Ni2ZnPb (Fm-3m)

This crystal was derived from Ni2ZnGe (Fm-3m) by replacing Ge by Pb.

PBEsol: plane-wave DFT (VASP), gave the structure
PET-OMat-S: machine-learned potential, relaxed for itself
r2SCAN: meta-GGA DFT (VASP), relaxed for itself
revPBE: plane-wave DFT (GPAW), relaxed for itself

Computing times, on virtual CPUs of a shared server
Method | k-points | One run
PBEsol (VASP) | 12×12×12 | not given
revPBE (GPAW) | 12×12×12 | 2.2 min on 2 CPUs
r2SCAN (VASP) | 12×12×12 | not given
PET-OMat-S | n/a | under 1 s on 1 CPU
One run is the wall time to compute the 4-atom cell from scratch, at fixed geometry with those k-points, plus any analysis of its bands, orbitals and charges, which differs between methods.

A machine-learned potential finds that this structure, once disturbed, distorts and gains at least 52 meV per atom. The density of states is a broadened average over interpolated bands, and can be 20% or more from the value at the Fermi level itself. The properties listed below are for a state with no moment on Ni. The Fermi velocity is from interpolated bands, which at times puts it 10 to 20% too low.

Property | PBEsol | PET-OMat-S | r2SCAN | revPBE
Formation energy (eV/atom) | 0.068 | 0.103 | 0.100 | 0.105
Volume per atom (Å³) | 14.16 | 14.85 | 14.27 | 15.25
Bulk modulus (GPa) | 130 | 111 | n/a | n/a
Density of states at E_F (states/eV per atom) | 0.55 | n/a | 0.49 | 0.60
Shear modulus (GPa) | 20 | 16 | n/a | n/a
Debye temperature from elasticity (K) | 184 | 167 | n/a | n/a
Highest phonon at Γ (cm⁻¹) | 175 | 163 | n/a | n/a
Mean Fermi velocity (10⁵ m/s) | 5.9 | n/a | 6.7 | 5.3

It has no band gap in PBEsol, and the states at the Fermi level are mainly Ni d.

At 0 K, PBEsol finds no imaginary vibration at the zone centre, though PET-OMat-S finds it unstable, with imaginary vibration in a supercell of 32 atoms (down to 25i cm⁻¹). In PBEsol it is unstable against its elements.

The crystal is cubic (Fm-3m). Its primitive cell in JSON:
{"lattice_angstrom": [[0.0, 3.0482, 3.0482], [3.0482, 0.0, 3.0482], [3.0482, 3.0482, 0.0]], "species": ["Ni", "Ni", "Zn", "Pb"], "fractional": [[0.25, 0.25, 0.25], [0.75, 0.75, 0.75], [0.0, 0.0, 0.0], [0.5, 0.5, 0.5]]}